Relaxed structures: Sc4Sn3Ge

A uniaxial stress strained Sc4Sn3Ge along [001]. Positive strain is tensile. Indices refer to the conventional cell of the ordered crystal (Pmm2). The atoms and the rest of the lattice relaxed, so that the only stress is the imposed one.

Sc4Sn3Ge (Pmm2), -1% uniaxial strain along [001], relaxed in r2SCAN (VASP):
{"group": "Pmm2", "cell": {"a": 4.052, "b": 4.207, "c": 10.562}, "sites": [["Ge", "1d", 0.5, 0.5, 0.0407], ["Sc", "1a", 0, 0, 0.0086], ["Sc", "1b", 0, 0.5, 0.5064], ["Sc", "1c", 0.5, 0, 0.2617], ["Sc", "1d", 0.5, 0.5, 0.7794], ["Sn", "1a", 0, 0, 0.7377], ["Sn", "1b", 0, 0.5, 0.2294], ["Sn", "1c", 0.5, 0, 0.5371]]}

Sc4Sn3Ge (Pmm2), -1% uniaxial strain along [001], relaxed in PBEsol (GPAW):
{"group": "Pmm2", "cell": {"a": 4.004, "b": 4.163, "c": 10.432}, "sites": [["Ge", "1d", 0.5, 0.5, 0.0408], ["Sc", "1a", 0, 0, 0.0088], ["Sc", "1b", 0, 0.5, 0.5065], ["Sc", "1c", 0.5, 0, 0.2619], ["Sc", "1d", 0.5, 0.5, 0.7789], ["Sn", "1a", 0, 0, 0.7375], ["Sn", "1b", 0, 0.5, 0.2296], ["Sn", "1c", 0.5, 0, 0.5371]]}

Sc4Sn3Ge (Pmm2), -2% uniaxial strain along [001], relaxed in r2SCAN (VASP):
{"group": "Pmm2", "cell": {"a": 4.052, "b": 4.221, "c": 10.455}, "sites": [["Ge", "1d", 0.5, 0.5, 0.0407], ["Sc", "1a", 0, 0, 0.0091], ["Sc", "1b", 0, 0.5, 0.5072], ["Sc", "1c", 0.5, 0, 0.2611], ["Sc", "1d", 0.5, 0.5, 0.7787], ["Sn", "1a", 0, 0, 0.7378], ["Sn", "1b", 0, 0.5, 0.2298], ["Sn", "1c", 0.5, 0, 0.5368]]}

Sc4Sn3Ge (Pmm2), -2% uniaxial strain along [001], relaxed in PBEsol (GPAW):
{"group": "Pmm2", "cell": {"a": 4.006, "b": 4.175, "c": 10.327}, "sites": [["Ge", "1d", 0.5, 0.5, 0.0408], ["Sc", "1a", 0, 0, 0.0093], ["Sc", "1b", 0, 0.5, 0.5074], ["Sc", "1c", 0.5, 0, 0.2611], ["Sc", "1d", 0.5, 0.5, 0.7782], ["Sn", "1a", 0, 0, 0.7376], ["Sn", "1b", 0, 0.5, 0.2301], ["Sn", "1c", 0.5, 0, 0.5367]]}

Sc4Sn3Ge (Pmm2), -3% uniaxial strain along [001], relaxed in r2SCAN (VASP):
{"group": "Pmm2", "cell": {"a": 4.053, "b": 4.236, "c": 10.349}, "sites": [["Ge", "1d", 0.5, 0.5, 0.0408], ["Sc", "1a", 0, 0, 0.0096], ["Sc", "1b", 0, 0.5, 0.508], ["Sc", "1c", 0.5, 0, 0.2603], ["Sc", "1d", 0.5, 0.5, 0.778], ["Sn", "1a", 0, 0, 0.7379], ["Sn", "1b", 0, 0.5, 0.2301], ["Sn", "1c", 0.5, 0, 0.5365]]}

Sc4Sn3Ge (Pmm2), -3% uniaxial strain along [001], relaxed in PBEsol (GPAW):
{"group": "Pmm2", "cell": {"a": 4.008, "b": 4.189, "c": 10.222}, "sites": [["Ge", "1d", 0.5, 0.5, 0.0408], ["Sc", "1a", 0, 0, 0.0099], ["Sc", "1b", 0, 0.5, 0.5083], ["Sc", "1c", 0.5, 0, 0.2603], ["Sc", "1d", 0.5, 0.5, 0.7774], ["Sn", "1a", 0, 0, 0.7377], ["Sn", "1b", 0, 0.5, 0.2305], ["Sn", "1c", 0.5, 0, 0.5363]]}

Sc4Sn3Ge (Pmm2), -3% uniaxial strain along [001], other dimensions held, relaxed in r2SCAN (VASP):
{"group": "Pmm2", "cell": {"a": 4.05, "b": 4.195, "c": 10.349}, "sites": [["Ge", "1d", 0.5, 0.5, 0.0409], ["Sc", "1a", 0, 0, 0.0092], ["Sc", "1b", 0, 0.5, 0.5074], ["Sc", "1c", 0.5, 0, 0.2608], ["Sc", "1d", 0.5, 0.5, 0.7785], ["Sn", "1a", 0, 0, 0.7377], ["Sn", "1b", 0, 0.5, 0.2301], ["Sn", "1c", 0.5, 0, 0.5367]]}

Sc4Sn3Ge (Pmm2), -3% uniaxial strain along [001], other dimensions held, relaxed in PBEsol (GPAW):
{"group": "Pmm2", "cell": {"a": 4.001, "b": 4.153, "c": 10.222}, "sites": [["Ge", "1d", 0.5, 0.5, 0.0409], ["Sc", "1a", 0, 0, 0.0094], ["Sc", "1b", 0, 0.5, 0.5077], ["Sc", "1c", 0.5, 0, 0.2608], ["Sc", "1d", 0.5, 0.5, 0.7779], ["Sn", "1a", 0, 0, 0.7376], ["Sn", "1b", 0, 0.5, 0.2304], ["Sn", "1c", 0.5, 0, 0.5365]]}
